KAuO2 (C2/m)

KAuO2 was modelled from NaAuO2 (C2/m) by replacing Na by K.

Method
VASP relaxed the cell in HSE06, with PBE PAW potentials (O, K_sv, Au), a 520 eV cutoff, Gaussian smearing of 0.02 eV, 25% exact exchange screened at 0.2 1/Å, and energies, forces and stresses corrected to twice the k-points along each axis by r2SCAN's change. That geometry also served for RPA@r2SCAN (VASP). A copy was also relaxed with r2SCAN (VASP).

Computing times, on virtual CPUs of a shared Intel Xeon server
Method | k-points | One run
HSE06 (VASP) | 5×5×3 | 7.5 min on 4 CPUs
r2SCAN (VASP) | 10×10×5 | 4 min on 1 CPU
mBJ (VASP) | 10×10×5 | 3.2 min on 1 CPU
HLE17 (VASP) | 10×10×5 | 5.8 min on 1 CPU
r2SCAN0 (VASP) | 6×6×3 | 5.9 min on 8 CPUs
RPA@r2SCAN (VASP) | n/a | 38 min on 16 CPUs
HSE06+BSE (VASP) | 11×11×6 | 64 min on 16 CPUs
One run is the wall time to compute the 4-atom cell from scratch, at fixed geometry with those k-points, plus any analysis of its bands, orbitals and charges, which differs between methods. Semilocal runs correct the energies, forces and stresses of HSE06 (VASP) for a coarse k-mesh, and a single run's time leaves them out. The time of a method with +BSE in its name includes its semilocal bands and screening, but not the run whose gap it borrows. The RPA's time for a cell covers about twenty starts of its program, on the primitive cell and several k-meshes, which count as one run.

The RPA's numerical error is about 5 meV per atom in a crystal with a clear gap and 15 in one without, or at times three times that, so it doesn't resolve smaller differences. The HSE06 k-mesh is coarse, which can put its gap about 0.05 eV off.

Properties
Property | Method and value
Band gap (eV) | HSE06 gives 3.03, r2SCAN gives 1.57
Formation energy (eV/atom) | HSE06 gives −0.745, r2SCAN gives −0.925, RPA@r2SCAN gives −0.836
Volume per atom (Å³) | HSE06 gives 17.04, r2SCAN gives 16.71
Harmonic-mean electron mass (m_e) | r2SCAN gives 0.901
Harmonic-mean hole mass (m_e) | r2SCAN gives 1.65

In HSE06 the gap is indirect. mBJ in the program VASP disagrees on the harmonic-mean electron mass, giving 1.296 m_e. HLE17 in the program VASP disagrees on the harmonic-mean electron mass, giving 1.235 m_e. Excitons were added by the Bethe-Salpeter equation (HSE06+BSE, in VASP), on r2SCAN bands moved rigidly to the gap of HSE06. In tests, such excitons' binding energies lay 10 to 90% above those of published calculations. The ions are held still. In a polar crystal their screening weakens the real binding, at times severalfold if it is well under 1 eV. In HSE06+BSE, the lowest direct exciton's binding energy is 2.04 eV. The binding energy counts from the smallest direct gap, and that exciton is dark or weak.

Stability
At 0 K, PBEsol in the program Quantum ESPRESSO finds no imaginary vibration at the zone centre.

Structure
The crystal is monoclinic (C2/m). Its primitive cell in fractional coordinates:
a, b, c = 4.129, 4.129, 6.839 Å; α, β, γ = 119.17°, 119.17°, 43.36°
O 0.4211 0.4211 0.2788
O 0.5789 0.5789 0.7212
K 0 0 0
Au 0 0 0.5